Trigonal Hf3Zr3C2N2 from first principles

This crystal was derived from Zr3CN (R-3; itself made from Zr3N2 by substitution) by making a 1 + 1 superlattice of Zr and Hf (0001) planes.

How was it computed?
VASP relaxed the cell in PBEsol, with PBE PAW potentials (C, N, Zr_sv, Hf_pv), a 520 eV cutoff, Gaussian smearing of 0.1 eV. A copy was also relaxed with the machine-learned potential PET-OMat-S and LDA (Quantum ESPRESSO).

Computing times, on virtual CPUs of a shared server
Method | k-points | One run
PBEsol (VASP) | 7×7×7 | not given
LDA (Quantum ESPRESSO) | 7×7×7 | 1.7 min on 8 CPUs
MS2 (VASP) | 7×7×7 | not given
PET-OMat-S | n/a | under 1 s on 1 CPU
One run is the wall time to compute the 10-atom cell from scratch, at fixed geometry with those k-points, plus any analysis of its bands, orbitals and charges, which differs between methods.

The density of states is a broadened average over interpolated bands, and can be 20% or more from the value at the Fermi level itself. The formation energy's elemental references include diamond-cubic C.

Where are the atoms?
The crystal is trigonal (R3). Its primitive cell in fractional coordinates:
a, b, c = 5.611, 5.611, 6.155 Å; α, β, γ = 117.11°, 62.89°, 120°
C 0.1591 0.8409 0.5228
C 0.8382 0.1618 0.4854
N 0.3403 0.6597 0.9792
N 0.6638 0.3362 0.0085
Hf 0.7467 0.5725 0.7503
Hf 0.0756 0.2533 0.7503
Hf 0.4275 0.9244 0.7503
Zr 0.5727 0.0766 0.2511
Zr 0.9234 0.7472 0.2511
Zr 0.2528 0.4273 0.2511

What is known of its stability?
At 0 K, PET-OMat-S finds no imaginary vibration in a supercell of 80 atoms.

What does the calculation predict?
Property | PBEsol | PET-OMat-S | LDA
Formation energy (eV/atom) | −1.163 | −1.099 | −1.246
Volume per atom (Å³) | 14.27 | 14.68 | 13.98
Bulk modulus (GPa) | n/a | 184 | n/a
Density of states within 0.4 eV of E_F (states/eV per atom) | 0.57 | n/a | 0.57

It has no band gap in PBEsol, and the states at the Fermi level are mainly Zr d and Hf d.